Tetragonal LaTi2Ir2 from first principles

This crystal was derived from LaTa2Ir2 (I4/mmm) by replacing Ta by Ti.

r2SCAN: meta-GGA DFT (our DFT code), gave the structure
HSE06: hybrid DFT (our DFT code), relaxed for itself

Computing times, on virtual CPUs of a shared AMD EPYC server
Method | k-points | One run
r2SCAN (our DFT code) | 9×9×9 | 36 s on 1 CPU
TM (VASP) | 9×9×9 | not given
MS2 (GPAW) | 9×9×9 | not given
HSE06 (our DFT code) | 7×7×7 | 47 s on 4 CPUs
One run is the wall time to compute the 5-atom cell from scratch, at fixed geometry with those k-points, plus any analysis of its bands, orbitals and charges, which differs between methods.

The plasma energy is the unscreened one, from the bands' slopes on the Fermi surface, which was sampled on a fine grid of its own, and not on the k-mesh. It is not the plasmon's energy, which is shifted by transitions between bands. Among metals that have been measured, Drude fits to optical data mostly come within 10% of such values for simple and noble metals. They are up to about 40% lower for transition metals and their compounds, and lower still for strongly correlated ones. The mean over directions is a root mean square. Spin-orbit coupling can matter with Ir: in tests on metals with 5d elements, it lowered the plasma energy by 5% typically and 17% at most. The resistivity is only the part that phonons cause in a perfect, ordered crystal, by the Boltzmann equation with harmonic phonons and no thermal expansion. In tests, half of 74 compounds measured 1.1 to 2 times r2SCAN's value, or 1.2 to 2.1 times PBEsol's, in part from their defects. A quarter measured more, carbides often several times as much, and a few about a third less than was computed. Spin-orbit coupling is left out, and can matter with Ir: in tests with Ta, W, Re, Ir and Pt, leaving it out put the resistivity 4 to 36% low. The mean over directions is the inverse of the mean conductivity, and is near a polycrystal's value. HSE06 tends to make a metal's bands too wide and its moments too large, so a GGA is often nearer to measurement.

Property | r2SCAN | HSE06
Formation energy (eV/atom) | −0.880 | −0.896
Volume per atom (Å³) | 20.04 | 19.86
Resistivity from phonons at 300 K (mean over directions), in μΩ cm | 46.1 | n/a
Drude plasma energy (mean over directions), in eV | 3.41 | n/a

It has no band gap in r2SCAN. It has none in HSE06 either. Local-orbital vdW-DF2 in the program SIESTA disagrees on the volume per atom, giving 21.53 Å³.

At 0 K, r2SCAN finds no imaginary vibration in a supercell of 135 atoms.

The crystal is tetragonal (I4/mmm). Its primitive cell in POSCAR format:
LaTi2Ir2
1.0
0 -4.3002 0
-4.3002 0 0
2.1501 -2.1501 -5.4179
La Ti Ir
1 2 2
Direct
0 0 0
0.75 0.75 0.5
0.25 0.25 0.5
0.3759 0.6241 0.2482
0.6241 0.3759 0.7518